BaCuNiP2 (I-4m2)

This crystal was built from BaCuNiAs2 (I-4m2; itself made from BaCu2As2 by substitution) by replacing As by P.

We optimised the atoms and lattice with plane-wave PBE in VASP, keeping the symmetry. For comparison we relaxed it with the machine-learned potential MACE-MPA-0.

Computing times, on virtual CPUs of a shared server
Method | k-points | One run
PBE (VASP) | 9×9×9 | 4.3 min on 1 CPU
MACE-MPA-0 | n/a | under 1 s on 1 CPU
One run is the wall time to compute the 5-atom cell from scratch, at fixed geometry with those k-points, plus any analysis of its bands, orbitals and charges, which differs between methods.

The density of states is a broadened average over interpolated bands, and can be 20% or more from the value at the Fermi level itself. The properties listed below are for a state with no moment on Ni. The formation energy's elemental references include orthorhombic P.

Method | Formation energy (eV/atom) | Volume per atom (Å³) | Bulk modulus (GPa) | Density of states at E_F (states/eV per atom)
PBE | −0.641 | 19.14 | n/a | 0.62
MACE-MPA-0 | −0.650 | 19.25 | 72 | n/a

It has no band gap in PBE, and the states at the Fermi level are mainly Ni d and P p.

At 0 K, MACE-MPA-0 finds no imaginary vibration in a supercell of 40 atoms.

Tetragonal, I-4m2 (No. 119), with a = 4.015 Å, c = 11.870 Å
Ni 2d (1/2, 0, 1/4)
Cu 2c (0, 1/2, 1/4)
P 4e (0, 0, 0.3459)
Ba 2a (0, 0, 0)